Relaxed structures: BiSb3SeTe5

Biaxial strain was applied to BiSb3SeTe5 in the (010) plane. Positive strain is tensile. Indices refer to the conventional cell of the ordered crystal (Cm). The atoms and the rest of the lattice relaxed, so that the only stress is the imposed one.

BiSb3SeTe5 (Cm), relaxed in PBE+D3(BJ):
{"group": "Cm", "cell": {"a": 19.941, "b": 4.258, "c": 7.384, "beta": 97.08}, "sites": [["Bi", "2a", 0.3993, 0.5, 0.2994], ["Sb", "2a", 0.1016, 0.5, 0.1937], ["Sb", "2a", 0.1032, 0, 0.7076], ["Sb", "2a", 0.401, 0, 0.8011], ["Se", "2a", 0.1766, 0.5, 0.8944], ["Te", "2a", 0.0018, 0, 0.9984], ["Te", "2a", 0.0058, 0.5, 0.504], ["Te", "2a", 0.1879, 0, 0.3942], ["Te", "2a", 0.3104, 0, 0.0916], ["Te", "2a", 0.3124, 0.5, 0.6154]]}

BiSb3SeTe5 (Cm), +0.8% biaxial strain in the (010) plane, relaxed in PBE+D3(BJ):
{"group": "Cm", "cell": {"a": 20.099, "b": 4.238, "c": 7.443, "beta": 97.08}, "sites": [["Bi", "2a", 0.3999, 0.5, 0.2986], ["Sb", "2a", 0.1011, 0.5, 0.1952], ["Sb", "2a", 0.1028, 0, 0.7088], ["Sb", "2a", 0.4014, 0, 0.8005], ["Se", "2a", 0.1754, 0.5, 0.896], ["Te", "2a", 0.0018, 0, 0.9982], ["Te", "2a", 0.0057, 0.5, 0.504], ["Te", "2a", 0.1869, 0, 0.3952], ["Te", "2a", 0.3116, 0, 0.0902], ["Te", "2a", 0.3134, 0.5, 0.6133]]}

BiSb3SeTe5 (Cm), +1.6% biaxial strain in the (010) plane, relaxed in PBE+D3(BJ):
{"group": "Cm", "cell": {"a": 20.258, "b": 4.22, "c": 7.502, "beta": 97.08}, "sites": [["Bi", "2a", 0.4006, 0.5, 0.2977], ["Sb", "2a", 0.1006, 0.5, 0.1968], ["Sb", "2a", 0.1022, 0, 0.7103], ["Sb", "2a", 0.4018, 0, 0.7996], ["Se", "2a", 0.1741, 0.5, 0.8977], ["Te", "2a", 0.0017, 0, 0.9979], ["Te", "2a", 0.0056, 0.5, 0.5039], ["Te", "2a", 0.1858, 0, 0.3963], ["Te", "2a", 0.3129, 0, 0.0886], ["Te", "2a", 0.3146, 0.5, 0.6111]]}

BiSb3SeTe5 (Cm), +2.4% biaxial strain in the (010) plane, relaxed in PBE+D3(BJ):
{"group": "Cm", "cell": {"a": 20.418, "b": 4.202, "c": 7.561, "beta": 97.08}, "sites": [["Bi", "2a", 0.4014, 0.5, 0.2967], ["Sb", "2a", 0.0999, 0.5, 0.1987], ["Sb", "2a", 0.1017, 0, 0.7119], ["Sb", "2a", 0.4022, 0, 0.7987], ["Se", "2a", 0.1726, 0.5, 0.8994], ["Te", "2a", 0.0017, 0, 0.9977], ["Te", "2a", 0.0055, 0.5, 0.5036], ["Te", "2a", 0.1846, 0, 0.3976], ["Te", "2a", 0.3144, 0, 0.0868], ["Te", "2a", 0.316, 0.5, 0.6088]]}

BiSb3SeTe5 (Cm), +2.4% biaxial strain in the (010) plane, other dimensions held, relaxed in PBE+D3(BJ):
{"group": "Cm", "cell": {"a": 20.418, "b": 4.258, "c": 7.561, "beta": 97.08}, "sites": [["Bi", "2a", 0.4018, 0.5, 0.2981], ["Sb", "2a", 0.0999, 0.5, 0.1966], ["Sb", "2a", 0.1012, 0, 0.7101], ["Sb", "2a", 0.4025, 0, 0.8], ["Se", "2a", 0.1718, 0.5, 0.897], ["Te", "2a", 0.0017, 0, 0.9979], ["Te", "2a", 0.0055, 0.5, 0.5037], ["Te", "2a", 0.1839, 0, 0.3957], ["Te", "2a", 0.3152, 0, 0.0896], ["Te", "2a", 0.3167, 0.5, 0.6114]]}
